Pt5TiGe3 (Amm2)

Pt5TiGe3 was built from Pt5NiGe3 (Amm2; itself made from Pt2Ge by substitution) by replacing Ni by Ti.

The geometry is from r2SCAN (VASP, 500 eV cutoff) under symmetry constraints. Values from PBEsol (Quantum ESPRESSO) and the machine-learned potential PET-OMat-S follow a separate relaxation.

Computing times, on virtual CPUs of a shared AMD EPYC server
Method | k-points | One run
r2SCAN (VASP) | 9×5×5 | not given
PBEsol (Quantum ESPRESSO) | 9×5×5 | 2.8 min on 8 CPUs
PET-OMat-S | n/a | under 1 s on 1 CPU
PBEsol+DMFT (w2dynamics) | 10×6×6 | not given
One run is the wall time to compute the 9-atom cell from scratch, at fixed geometry with those k-points, plus any analysis of its bands, orbitals and charges, which differs between methods. DMFT's k-points and times are for primitive cells, which can have fewer atoms, and one run covers its bands and all the iterations of its loop.

An atom moved by 1.0 Å as the cell relaxed, so its bonds may not be those that it was built with. The density of states is a broadened average over interpolated bands, and can be 20% or more from the value at the Fermi level itself.

Orthorhombic, Amm2 (No. 38), with a = 3.381 Å, b = 12.336 Å, c = 6.904 Å
Ti 2a (0, 0, 0.198)
Ge 4d (0, 0.3443, 0.050), 2b (1/2, 0, 0.868)
Pt 4e (1/2, 0.1683, 0.244), 2b (1/2, 0, 0.507), 4d (0, 0.3425, 0.419)

Property | r2SCAN | PBEsol | PET-OMat-S
Formation energy (eV/atom) | −0.478 | −0.490 | −0.476
Volume per atom (Å³) | 16.00 | 15.59 | 16.26
Bulk modulus (GPa) | n/a | n/a | 151
Density of states at E_F (states/eV per atom) | 0.41 | 0.44 | n/a

It has no band gap in r2SCAN. Dynamical mean-field theory (PBEsol+DMFT in w2dynamics; U = 3.7 eV and J = 0.57 eV on Ti d) describes the paramagnet at 600 K. Such results depend on U and J. The paramagnet is a Fermi liquid. It has a mass enhancement of 1.0 and no large unscreened d moment.

At 0 K, PET-OMat-S finds it unstable, with imaginary vibration in a supercell of 36 atoms (down to 43i cm⁻¹).